Relaxed structures: HfMoSi

The amount of Al in HfMoSi was varied, by putting it in place of one Si atom in cells of 24 and 12 atoms. In each cell the atoms and the lattice relaxed.

Al substituting for Si in HfMoSi (Pnma), 12.5% Al, relaxed in PBEsol (VASP):
24
Lattice="0 -6.9161 0 6.9203 -3.4581 -0.007 -0.0082 3.4581 8.1727" pbc="T T T"
Mo 5.997 -7.783 0.51
Mo 5.997 -4.32 0.51
Si 1.688 -4.328 1.116
Si 1.688 -0.859 1.116
Hf 3.77 -6.052 1.37
Hf 3.76 -2.594 1.372
Hf 0.314 -2.594 2.719
Hf 0.306 0.865 2.7
Si 5.156 -7.783 2.955
Si 5.156 -4.32 2.955
Mo 2.561 -4.298 3.544
Mo 2.561 -0.889 3.544
Mo 4.39 -6.052 4.583
Mo 4.378 -2.594 4.594
Si 1.768 -2.594 5.201
Al 1.758 0.865 5.204
Hf 6.573 -7.76 5.446
Hf 6.573 -4.343 5.446
Hf 3.155 -4.308 6.83
Hf 3.155 -0.879 6.83
Si 5.211 -6.052 7.049
Si 5.233 -2.594 7.044
Mo 0.902 -2.594 7.657
Mo 0.894 0.865 7.691

Al substituting for Si in HfMoSi (Pnma), 25% Al, relaxed in PBEsol (VASP):
12
Lattice="0 -3.4549 0 -6.9521 0 0.0166 0.0196 0 -8.2141" pbc="T T T"
Mo -0.907 -0.864 -7.689
Si -5.238 -0.864 -7.084
Hf -3.153 -2.591 -6.817
Hf -6.617 -2.591 -5.486
Si -1.744 -0.864 -5.236
Mo -4.337 -0.864 -4.671
Mo -2.532 -2.591 -3.598
Al -5.173 -2.591 -2.975
Hf -0.37 -0.864 -2.728
Hf -3.763 -0.864 -1.31
Si -1.701 -2.591 -1.118
Mo -6.061 -2.591 -0.473
